Relaxed structures: Ni6MoSi6

Biaxial strain was applied to Ni6MoSi6 in the (0001) plane. Positive strain is tensile. Indices refer to the conventional cell of the ordered crystal (P6/mmm). The atoms and the rest of the lattice relaxed, so that the only stress is the imposed one.

Ni6MoSi6 (P6/mmm), -1.2% biaxial strain in the (0001) plane, relaxed in PBE:
{"group": "P6/mmm", "cell": {"a": 4.819, "c": 7.572}, "sites": [["Mo", "1a", 0, 0, 0], ["Ni", "6i", 0, 0.5, 0.2507], ["Si", "2c", "1/3", "2/3", 0], ["Si", "2d", "1/3", "2/3", 0.5], ["Si", "2e", 0, 0, 0.3389]]}

Ni6MoSi6 (P6/mmm), +1.2% biaxial strain in the (0001) plane, relaxed in PBE:
{"group": "P6/mmm", "cell": {"a": 4.936, "c": 7.478}, "sites": [["Mo", "1a", 0, 0, 0], ["Ni", "6i", 0, 0.5, 0.2503], ["Si", "2c", "1/3", "2/3", 0], ["Si", "2d", "1/3", "2/3", 0.5], ["Si", "2e", 0, 0, 0.3379]]}

Ni6MoSi6 (P6/mmm), +2.4% biaxial strain in the (0001) plane, relaxed in PBE:
{"group": "P6/mmm", "cell": {"a": 4.994, "c": 7.434}, "sites": [["Mo", "1a", 0, 0, 0], ["Ni", "6i", 0, 0.5, 0.25], ["Si", "2c", "1/3", "2/3", 0], ["Si", "2d", "1/3", "2/3", 0.5], ["Si", "2e", 0, 0, 0.3375]]}

Ni6MoSi6 (P6/mmm), +2.4% biaxial strain in the (0001) plane, other dimensions held, relaxed in PBE:
{"group": "P6/mmm", "cell": {"a": 4.994, "c": 7.523}, "sites": [["Mo", "1a", 0, 0, 0], ["Ni", "6i", 0, 0.5, 0.2503], ["Si", "2c", "1/3", "2/3", 0], ["Si", "2d", "1/3", "2/3", 0.5], ["Si", "2e", 0, 0, 0.3373]]}
